Relaxed structures: Zn3S2Se

Films of Zn3S2Se with (100) faces were cut to different thicknesses. Each has the bulk's composition, and bare surfaces. Indices refer to the conventional cell of the ordered crystal (Imm2). On the cubic axes of the simpler crystal in which S and Se aren't told apart, (100) is of the type {110}. The in-plane lattice was held at the bulk's, and all atoms relaxed.

Zn3S2Se (Imm2), relaxed in LDA (GPAW):
{"group": "Imm2", "cell": {"a": 3.799, "b": 11.403, "c": 5.372}, "sites": [["S", "4d", 0, 0.168, 0.2507], ["Se", "2b", 0, 0.5, 0.2482], ["Zn", "2a", 0, 0, 0.0171], ["Zn", "4d", 0, 0.3273, 0.9916]]}

The (100) surface of Zn3S2Se (Imm2), 3.8 Å film, relaxed in LDA (GPAW):
12
Lattice="11.4028 0 0 0 5.3718 0 0 0 14.9075" pbc="T T F"
Se 0 1.545 6.176
S 3.826 1.543 6.419
S 7.577 1.543 6.419
Zn 1.935 2.501 7.115
Zn 9.468 2.501 7.115
Zn 5.701 2.454 7.22
Zn 0 5.14 7.687
Zn 3.767 5.186 7.793
Zn 7.636 5.186 7.793
S 1.875 4.229 8.489
S 9.527 4.229 8.489
Se 5.701 4.23 8.731

The (100) surface of Zn3S2Se (Imm2), 5.7 Å film, relaxed in LDA (GPAW):
18
Lattice="11.4028 0 0 0 5.3718 0 0 0 16.8151" pbc="T T F"
Se 0 1.36 6.294
S 3.783 1.373 6.411
S 7.62 1.373 6.411
Zn 5.701 2.388 6.873
Zn 1.942 2.513 6.906
Zn 9.461 2.513 6.906
Zn 0 0.164 8.408
Zn 3.736 0.228 8.408
Zn 7.667 0.228 8.408
S 1.895 4.201 8.408
Se 5.701 4.195 8.408
S 9.508 4.201 8.408
Zn 5.701 2.388 9.942
Zn 1.942 2.513 9.909
Zn 9.461 2.513 9.909
S 3.783 1.373 10.405
S 7.62 1.373 10.405
Se 0 1.36 10.521

The (100) surface of Zn3S2Se (Imm2), 7.6 Å film, relaxed in LDA (GPAW):
24
Lattice="11.4028 0 0 0 5.3718 0 0 0 18.7226" pbc="T T F"
Se 0 1.37 6.241
S 3.787 1.37 6.395
S 7.615 1.37 6.395
Zn 5.701 2.348 6.952
Zn 1.94 2.457 6.989
Zn 9.463 2.457 6.989
Zn 0 0.056 8.241
Zn 3.74 0.158 8.309
Zn 7.662 0.158 8.309
S 1.905 4.145 8.46
Se 5.701 4.14 8.473
S 9.498 4.145 8.46
Se 0 1.454 10.25
S 3.797 1.459 10.263
S 7.606 1.459 10.263
Zn 1.961 2.844 10.413
Zn 9.442 2.844 10.413
Zn 5.701 2.742 10.482
Zn 3.762 5.143 11.734
Zn 7.641 5.143 11.734
Zn 0 5.034 11.77
S 1.914 4.056 12.328
S 9.489 4.056 12.328
Se 5.701 4.056 12.482
